Relaxed structures: HfS2

A uniaxial stress strained HfS2 along [0001]. Positive strain is tensile. The atoms and the rest of the lattice relaxed, so that the only stress is the imposed one.

HfS2 (P-3m1), relaxed in vdW-DF-C09 (SIESTA):
{"group": "P-3m1", "cell": {"a": 3.596, "c": 5.743}, "sites": [["Hf", "1a", 0, 0, 0], ["S", "2d", "1/3", "2/3", 0.2543]]}

HfS2 (P-3m1), -2% uniaxial strain along [0001], relaxed in HSE06+D3 (VASP):
{"group": "P-3m1", "cell": {"a": 3.618, "c": 5.902}, "sites": [["Hf", "1a", 0, 0, 0], ["S", "2d", "1/3", "2/3", 0.2422]]}

HfS2 (P-3m1), -2% uniaxial strain along [0001], relaxed in rev-vdW-DF2 (VASP):
{"group": "P-3m1", "cell": {"a": 3.618, "c": 5.708}, "sites": [["Hf", "1a", 0, 0, 0], ["S", "2d", "1/3", "2/3", 0.2536]]}

HfS2 (P-3m1), -2% uniaxial strain along [0001], relaxed in r2SCAN+D3(BJ) (VASP):
{"group": "P-3m1", "cell": {"a": 3.624, "c": 5.747}, "sites": [["Hf", "1a", 0, 0, 0], ["S", "2d", "1/3", "2/3", 0.2484]]}

HfS2 (P-3m1), -2% uniaxial strain along [0001], relaxed in vdW-DF-C09 (SIESTA):
{"group": "P-3m1", "cell": {"a": 3.601, "c": 5.628}, "sites": [["Hf", "1a", 0, 0, 0], ["S", "2d", "1/3", "2/3", 0.2584]]}

HfS2 (P-3m1), -1% uniaxial strain along [0001], relaxed in HSE06+D3 (VASP):
{"group": "P-3m1", "cell": {"a": 3.617, "c": 5.962}, "sites": [["Hf", "1a", 0, 0, 0], ["S", "2d", "1/3", "2/3", 0.2401]]}

HfS2 (P-3m1), -1% uniaxial strain along [0001], relaxed in rev-vdW-DF2 (VASP):
{"group": "P-3m1", "cell": {"a": 3.615, "c": 5.767}, "sites": [["Hf", "1a", 0, 0, 0], ["S", "2d", "1/3", "2/3", 0.2516]]}

HfS2 (P-3m1), -1% uniaxial strain along [0001], relaxed in r2SCAN+D3(BJ) (VASP):
{"group": "P-3m1", "cell": {"a": 3.622, "c": 5.806}, "sites": [["Hf", "1a", 0, 0, 0], ["S", "2d", "1/3", "2/3", 0.2464]]}

HfS2 (P-3m1), -1% uniaxial strain along [0001], relaxed in vdW-DF-C09 (SIESTA):
{"group": "P-3m1", "cell": {"a": 3.598, "c": 5.685}, "sites": [["Hf", "1a", 0, 0, 0], ["S", "2d", "1/3", "2/3", 0.2564]]}

HfS2 (P-3m1), +1% uniaxial strain along [0001], relaxed in HSE06+D3 (VASP):
{"group": "P-3m1", "cell": {"a": 3.615, "c": 6.083}, "sites": [["Hf", "1a", 0, 0, 0], ["S", "2d", "1/3", "2/3", 0.2358]]}

HfS2 (P-3m1), +1% uniaxial strain along [0001], relaxed in rev-vdW-DF2 (VASP):
{"group": "P-3m1", "cell": {"a": 3.612, "c": 5.883}, "sites": [["Hf", "1a", 0, 0, 0], ["S", "2d", "1/3", "2/3", 0.2475]]}

HfS2 (P-3m1), +1% uniaxial strain along [0001], relaxed in r2SCAN+D3(BJ) (VASP):
{"group": "P-3m1", "cell": {"a": 3.618, "c": 5.923}, "sites": [["Hf", "1a", 0, 0, 0], ["S", "2d", "1/3", "2/3", 0.2423]]}

HfS2 (P-3m1), +1% uniaxial strain along [0001], relaxed in vdW-DF-C09 (SIESTA):
{"group": "P-3m1", "cell": {"a": 3.594, "c": 5.8}, "sites": [["Hf", "1a", 0, 0, 0], ["S", "2d", "1/3", "2/3", 0.2522]]}

HfS2 (P-3m1), +2% uniaxial strain along [0001], relaxed in HSE06+D3 (VASP):
{"group": "P-3m1", "cell": {"a": 3.615, "c": 6.143}, "sites": [["Hf", "1a", 0, 0, 0], ["S", "2d", "1/3", "2/3", 0.2337]]}

HfS2 (P-3m1), +2% uniaxial strain along [0001], relaxed in rev-vdW-DF2 (VASP):
{"group": "P-3m1", "cell": {"a": 3.61, "c": 5.941}, "sites": [["Hf", "1a", 0, 0, 0], ["S", "2d", "1/3", "2/3", 0.2454]]}

HfS2 (P-3m1), +2% uniaxial strain along [0001], relaxed in r2SCAN+D3(BJ) (VASP):
{"group": "P-3m1", "cell": {"a": 3.617, "c": 5.982}, "sites": [["Hf", "1a", 0, 0, 0], ["S", "2d", "1/3", "2/3", 0.2403]]}

HfS2 (P-3m1), +2% uniaxial strain along [0001], relaxed in vdW-DF-C09 (SIESTA):
{"group": "P-3m1", "cell": {"a": 3.593, "c": 5.858}, "sites": [["Hf", "1a", 0, 0, 0], ["S", "2d", "1/3", "2/3", 0.2501]]}

HfS2 (P-3m1), +2% uniaxial strain along [0001], other dimensions held, relaxed in HSE06+D3 (VASP):
{"group": "P-3m1", "cell": {"a": 3.616, "c": 6.143}, "sites": [["Hf", "1a", 0, 0, 0], ["S", "2d", "1/3", "2/3", 0.2336]]}

HfS2 (P-3m1), +2% uniaxial strain along [0001], other dimensions held, relaxed in rev-vdW-DF2 (VASP):
{"group": "P-3m1", "cell": {"a": 3.613, "c": 5.941}, "sites": [["Hf", "1a", 0, 0, 0], ["S", "2d", "1/3", "2/3", 0.2451]]}

HfS2 (P-3m1), +2% uniaxial strain along [0001], other dimensions held, relaxed in r2SCAN+D3(BJ) (VASP):
{"group": "P-3m1", "cell": {"a": 3.62, "c": 5.982}, "sites": [["Hf", "1a", 0, 0, 0], ["S", "2d", "1/3", "2/3", 0.2401]]}

HfS2 (P-3m1), +2% uniaxial strain along [0001], other dimensions held, relaxed in vdW-DF-C09 (SIESTA):
{"group": "P-3m1", "cell": {"a": 3.596, "c": 5.858}, "sites": [["Hf", "1a", 0, 0, 0], ["S", "2d", "1/3", "2/3", 0.2499]]}
